Relaxed structures: CsRb2MgBr5

In CsRb2MgBr5, one Rb atom in 8 was replaced by Ca or Ba. All runs used one cell of 36 atoms, in which the atoms and the lattice relaxed.

CsRb2MgBr5 (Immm), relaxed in PBEsol (our DFT code):
{"group": "Immm", "cell": {"a": 5.24, "b": 7.799, "c": 15.88}, "sites": [["Br", "2d", 0, 0.5, 0], ["Br", "8l", 0, 0.2414, 0.3789], ["Cs", "2a", 0, 0, 0], ["Mg", "2c", 0, 0, 0.5], ["Rb", "4j", 0, 0.5, 0.208]]}

CsRb2MgBr5 (Immm), relaxed in r2SCAN+D3(BJ) (our DFT code):
{"group": "Immm", "cell": {"a": 5.234, "b": 7.861, "c": 15.918}, "sites": [["Br", "2d", 0, 0.5, 0], ["Br", "8l", 0, 0.2407, 0.3785], ["Cs", "2a", 0, 0, 0], ["Mg", "2c", 0, 0, 0.5], ["Rb", "4j", 0, 0.5, 0.2092]]}

CsRb2MgBr5 (Immm), relaxed in LDA (SIESTA):
{"group": "Immm", "cell": {"a": 5.137, "b": 7.533, "c": 15.663}, "sites": [["Br", "2d", 0, 0.5, 0], ["Br", "8l", 0, 0.247, 0.3782], ["Cs", "2a", 0, 0, 0], ["Mg", "2c", 0, 0, 0.5], ["Rb", "4j", 0, 0.5, 0.2067]]}

Ca substituting for Rb in CsRb2MgBr5 (Immm), 1 in 8, spin-polarized, relaxed in r2SCAN (our DFT code):
{"group": "Fmm2", "cell": {"a": 10.479, "b": 16.027, "c": 32.253}, "sites": [["Br", "4a", 0, 0, 0.2519], ["Br", "4a", 0, 0, 0.7553], ["Br", "8b", 0.25, 0.25, 0.4985], ["Br", "8c", 0, 0.1156, 0.4155], ["Br", "8c", 0, 0.1249, 0.0649], ["Br", "8c", 0, 0.1309, 0.5598], ["Br", "8c", 0, 0.1312, 0.9407], ["Br", "16e", 0.2281, 0.1136, 0.3143], ["Br", "16e", 0.2478, 0.1202, 0.6925], ["Ca", "4a", 0, 0, 0.3465], ["Cs", "8c", 0, 0.2489, 0.7513], ["Cs", "8d", 0.237, 0, 0.4941], ["Mg", "8c", 0, 0.2361, 0.0067], ["Mg", "8d", 0.2493, 0, 0.7506], ["Rb", "4a", 0, 0, 0.1485], ["Rb", "4a", 0, 0, 0.6465], ["Rb", "4a", 0, 0, 0.8586], ["Rb", "8b", 0.25, 0.25, 0.1055], ["Rb", "8b", 0.25, 0.25, 0.3953]]}

Ca substituting for Rb in CsRb2MgBr5 (Immm), 1 in 8, spin-polarized, relaxed in PBEsol (our DFT code):
{"group": "Fmm2", "cell": {"a": 10.42, "b": 15.743, "c": 31.848}, "sites": [["Br", "4a", 0, 0, 0.2517], ["Br", "4a", 0, 0, 0.7558], ["Br", "8b", 0.25, 0.25, 0.4983], ["Br", "8c", 0, 0.1161, 0.4181], ["Br", "8c", 0, 0.1251, 0.0645], ["Br", "8c", 0, 0.1281, 0.5587], ["Br", "8c", 0, 0.1301, 0.9404], ["Br", "16e", 0.2237, 0.1143, 0.3153], ["Br", "16e", 0.2471, 0.1219, 0.6922], ["Ca", "4a", 0, 0, 0.3473], ["Cs", "8c", 0, 0.2489, 0.2503], ["Cs", "8d", 0.2385, 0, 0.494], ["Mg", "8c", 0, 0.2388, 0.0054], ["Mg", "8d", 0.2498, 0, 0.7509], ["Rb", "4a", 0, 0, 0.1485], ["Rb", "4a", 0, 0, 0.6473], ["Rb", "4a", 0, 0, 0.8582], ["Rb", "8b", 0.25, 0.25, 0.1044], ["Rb", "8b", 0.25, 0.25, 0.3957]]}

Ca substituting for Rb in CsRb2MgBr5 (Immm), 1 in 8, spin-polarized, relaxed in r2SCAN+D3(BJ) (our DFT code):
{"group": "Fmm2", "cell": {"a": 10.395, "b": 15.856, "c": 31.987}, "sites": [["Br", "4a", 0, 0, 0.2521], ["Br", "4a", 0, 0, 0.7551], ["Br", "8b", 0.25, 0.25, 0.4983], ["Br", "8c", 0, 0.116, 0.417], ["Br", "8c", 0, 0.1243, 0.0645], ["Br", "8c", 0, 0.1298, 0.5599], ["Br", "8c", 0, 0.1306, 0.9401], ["Br", "16e", 0.2285, 0.1144, 0.3145], ["Br", "16e", 0.2482, 0.1211, 0.6921], ["Ca", "4a", 0, 0, 0.3471], ["Cs", "8c", 0, 0.2483, 0.7516], ["Cs", "8d", 0.2383, 0, 0.4944], ["Mg", "8c", 0, 0.2373, 0.0061], ["Mg", "8d", 0.2495, 0, 0.7505], ["Rb", "4a", 0, 0, 0.1483], ["Rb", "4a", 0, 0, 0.6462], ["Rb", "4a", 0, 0, 0.8583], ["Rb", "8b", 0.25, 0.25, 0.1054], ["Rb", "8b", 0.25, 0.25, 0.3953]]}

Ca substituting for Rb in CsRb2MgBr5 (Immm), 1 in 8, spin-polarized, relaxed in LDA (SIESTA):
{"group": "Fmm2", "cell": {"a": 10.259, "b": 15.15, "c": 31.194}, "sites": [["Br", "4a", 0, 0, 0.2515], ["Br", "4a", 0, 0, 0.7546], ["Br", "8b", 0.25, 0.25, 0.4986], ["Br", "8c", 0, 0.118, 0.4252], ["Br", "8c", 0, 0.1233, 0.5587], ["Br", "8c", 0, 0.125, 0.0619], ["Br", "8c", 0, 0.1275, 0.9387], ["Br", "16e", 0.2207, 0.1173, 0.3166], ["Br", "16e", 0.2483, 0.1254, 0.691], ["Ca", "4a", 0, 0, 0.3493], ["Cs", "8c", 0, 0.2495, 0.2499], ["Cs", "8d", 0.248, 0, 0.4972], ["Mg", "8c", 0, 0.2471, 0.001], ["Mg", "8d", 0.2495, 0, 0.2504], ["Rb", "4a", 0, 0, 0.1474], ["Rb", "4a", 0, 0, 0.6474], ["Rb", "4a", 0, 0, 0.8562], ["Rb", "8b", 0.25, 0.25, 0.1029], ["Rb", "8b", 0.25, 0.25, 0.3969]]}

Ba substituting for Rb in CsRb2MgBr5 (Immm), 1 in 8, relaxed in r2SCAN (our DFT code):
{"group": "Fmm2", "cell": {"a": 10.578, "b": 15.958, "c": 32.163}, "sites": [["Ba", "4a", 0, 0, 0.3523], ["Br", "4a", 0, 0, 0.2497], ["Br", "4a", 0, 0, 0.7535], ["Br", "8b", 0.25, 0.25, 0.4991], ["Br", "8c", 0, 0.1246, 0.4338], ["Br", "8c", 0, 0.1295, 0.0612], ["Br", "8c", 0, 0.1297, 0.5584], ["Br", "8c", 0, 0.132, 0.9397], ["Br", "16e", 0.235, 0.1173, 0.3128], ["Br", "16e", 0.2483, 0.1206, 0.6907], ["Cs", "8c", 0, 0.2486, 0.7493], ["Cs", "8d", 0.2498, 0, 0.9997], ["Mg", "8c", 0, 0.2467, 0.0014], ["Mg", "8d", 0.2491, 0, 0.7486], ["Rb", "4a", 0, 0, 0.1452], ["Rb", "4a", 0, 0, 0.6454], ["Rb", "4a", 0, 0, 0.857], ["Rb", "8b", 0.25, 0.25, 0.104], ["Rb", "8b", 0.25, 0.25, 0.3962]]}

Ba substituting for Rb in CsRb2MgBr5 (Immm), 1 in 8, relaxed in PBEsol (our DFT code):
{"group": "Fmm2", "cell": {"a": 10.498, "b": 15.7, "c": 31.882}, "sites": [["Ba", "4a", 0, 0, 0.3516], ["Br", "4a", 0, 0, 0.2495], ["Br", "4a", 0, 0, 0.754], ["Br", "8b", 0.25, 0.25, 0.4991], ["Br", "8c", 0, 0.1236, 0.4333], ["Br", "8c", 0, 0.1276, 0.5586], ["Br", "8c", 0, 0.1284, 0.0613], ["Br", "8c", 0, 0.1302, 0.9393], ["Br", "16e", 0.2322, 0.1181, 0.3135], ["Br", "16e", 0.248, 0.1223, 0.6907], ["Cs", "8c", 0, 0.2497, 0.7483], ["Cs", "8d", 0.2488, 0, 0], ["Mg", "8c", 0, 0.2476, 0.001], ["Mg", "8d", 0.2494, 0, 0.7489], ["Rb", "4a", 0, 0, 0.1456], ["Rb", "4a", 0, 0, 0.6463], ["Rb", "4a", 0, 0, 0.8566], ["Rb", "8b", 0.25, 0.25, 0.1031], ["Rb", "8b", 0.25, 0.25, 0.3969]]}

Ba substituting for Rb in CsRb2MgBr5 (Immm), 1 in 8, relaxed in r2SCAN+D3(BJ) (our DFT code):
{"group": "Fmm2", "cell": {"a": 10.49, "b": 15.779, "c": 31.94}, "sites": [["Ba", "4a", 0, 0, 0.3527], ["Br", "4a", 0, 0, 0.2498], ["Br", "4a", 0, 0, 0.7532], ["Br", "8b", 0.25, 0.25, 0.4992], ["Br", "8c", 0, 0.1246, 0.4347], ["Br", "8c", 0, 0.1288, 0.5589], ["Br", "8c", 0, 0.129, 0.0612], ["Br", "8c", 0, 0.1312, 0.9394], ["Br", "16e", 0.2361, 0.1183, 0.3127], ["Br", "16e", 0.2487, 0.1213, 0.6903], ["Cs", "8c", 0, 0.2483, 0.7495], ["Cs", "8d", 0.249, 0, 0.9998], ["Mg", "8c", 0, 0.2474, 0.0011], ["Mg", "8d", 0.2492, 0, 0.7485], ["Rb", "4a", 0, 0, 0.1451], ["Rb", "4a", 0, 0, 0.6452], ["Rb", "4a", 0, 0, 0.8569], ["Rb", "8b", 0.25, 0.25, 0.1041], ["Rb", "8b", 0.25, 0.25, 0.396]]}

Ba substituting for Rb in CsRb2MgBr5 (Immm), 1 in 8, relaxed in LDA (SIESTA):
{"group": "Fmm2", "cell": {"a": 10.298, "b": 15.156, "c": 31.489}, "sites": [["Ba", "4a", 0, 0, 0.3518], ["Br", "4a", 0, 0, 0.2497], ["Br", "4a", 0, 0, 0.7531], ["Br", "8b", 0.25, 0.25, 0.4992], ["Br", "8c", 0, 0.1228, 0.4343], ["Br", "8c", 0, 0.1248, 0.5597], ["Br", "8c", 0, 0.1253, 0.0616], ["Br", "8c", 0, 0.1269, 0.9388], ["Br", "16e", 0.235, 0.1216, 0.3134], ["Br", "16e", 0.2491, 0.1253, 0.6898], ["Cs", "8c", 0, 0.2488, 0.7486], ["Cs", "8d", 0.2483, 0, 0.0003], ["Mg", "8c", 0, 0.2478, 0.001], ["Mg", "8d", 0.2493, 0, 0.7484], ["Rb", "4a", 0, 0, 0.1464], ["Rb", "4a", 0, 0, 0.6469], ["Rb", "4a", 0, 0, 0.8551], ["Rb", "8b", 0.25, 0.25, 0.1025], ["Rb", "8b", 0.25, 0.25, 0.3976]]}
